Computed properties of ScB4As5 (I-4)

This crystal was modelled from AlB4N5 (I-4; itself made from BN by substitution) by replacing Al by Sc, then replacing N by As.

How was it computed?
VASP relaxed the cell in HSE06, with PBE PAW potentials (B, Sc_sv, As), a 520 eV cutoff, Gaussian smearing of 0.02 eV, 25% exact exchange screened at 0.2 1/Å, and energies, forces and stresses corrected to twice the k-points along each axis by r2SCAN's change. A copy was also relaxed with r2SCAN (VASP) and the machine-learned potential PET-MAD-S 1.6+D3(BJ).

Computing times, on virtual CPUs of a shared Intel Xeon server
Method | k-points | One run
HSE06 (VASP) | 3×3×3 | 6.2 min on 8 CPUs
r2SCAN (VASP) | 7×7×7 | 3.6 min on 2 CPUs
MVS (VASP) | 7×7×7 | 5.6 min on 1 CPU
DD-RSH-CAM (VASP) | 4×4×4 | 15 min on 16 CPUs
PET-MAD-S 1.6+D3(BJ) | n/a | under 1 s on 1 CPU
One run is the wall time to compute the 10-atom cell from scratch, at fixed geometry with those k-points, plus any analysis of its bands, orbitals and charges, which differs between methods. One run of DD-RSH-CAM (VASP) leaves out the run for its permittivity. Semilocal runs correct the energies, forces and stresses of HSE06 (VASP) for a coarse k-mesh, and a single run's time leaves them out.

The HSE06 k-mesh is coarse, which can put its gap about 0.05 eV off.

Where are the atoms?
The crystal is tetragonal (I-4). Its primitive cell in fractional coordinates:
a, b, c = 6.127, 6.127, 6.127 Å; α, β, γ = 100.34°, 100.34°, 129.86°
B 0.8984 0.6893 0.5808
B 0.3107 0.8915 0.2091
B 0.6824 0.1016 0.7909
B 0.1085 0.3176 0.4192
As 0.3081 0.9656 0.8849
As 0.75 0.25 0.5
As 0.0806 0.4232 0.1151
As 0.5768 0.6919 0.6575
As 0.0344 0.9194 0.3425
Sc 0.5 0.5 0

What does the calculation predict?
Method | Band gap (eV) | Formation energy (eV/atom) | Volume per atom (Å³) | Bulk modulus (GPa)
HSE06 | 1.79 | −0.027 | 15.99 | n/a
r2SCAN | 1.30 | −0.019 | 16.16 | n/a
PET-MAD-S 1.6+D3(BJ) | n/a | −0.019 | 15.88 | 103

In HSE06 the gap is indirect; the valence edge is mainly As p, Sc d and B p. The tight-binding model GFN1-xTB disagrees on the volume per atom, giving 13.49 Å³.

What is known of its stability?
At 0 K, PET-MAD-S 1.6+D3(BJ) finds it unstable, with imaginary vibration in a supercell of 80 atoms (down to 41i cm⁻¹).